Relaxed structures: NiAs

Hydrostatic pressure was applied to NiAs. The atoms and the lattice relaxed at each pressure.

NiAs (P63/mmc), at 2.5 GPa, relaxed in PBEsol (VASP):
{"group": "P6_3/mmc", "cell": {"a": 3.582, "c": 4.921}, "sites": [["As", "2c", "1/3", "2/3", 0.25], ["Ni", "2a", 0, 0, 0]]}

NiAs (P63/mmc), at 5 GPa, relaxed in PBEsol (VASP):
{"group": "P6_3/mmc", "cell": {"a": 3.564, "c": 4.898}, "sites": [["As", "2c", "1/3", "2/3", 0.25], ["Ni", "2a", 0, 0, 0]]}

NiAs (P63/mmc), at 7.5 GPa, relaxed in PBEsol (VASP):
{"group": "P6_3/mmc", "cell": {"a": 3.548, "c": 4.877}, "sites": [["As", "2c", "1/3", "2/3", 0.25], ["Ni", "2a", 0, 0, 0]]}

NiAs (P63/mmc), at 10 GPa, relaxed in PBEsol (VASP):
{"group": "P6_3/mmc", "cell": {"a": 3.533, "c": 4.858}, "sites": [["As", "2c", "1/3", "2/3", 0.25], ["Ni", "2a", 0, 0, 0]]}

NiAs (P63/mmc), at 10 GPa, relaxed in r2SCAN+rVV10 (VASP):
{"group": "P6_3/mmc", "cell": {"a": 3.528, "c": 4.897}, "sites": [["As", "2c", "1/3", "2/3", 0.25], ["Ni", "2a", 0, 0, 0]]}
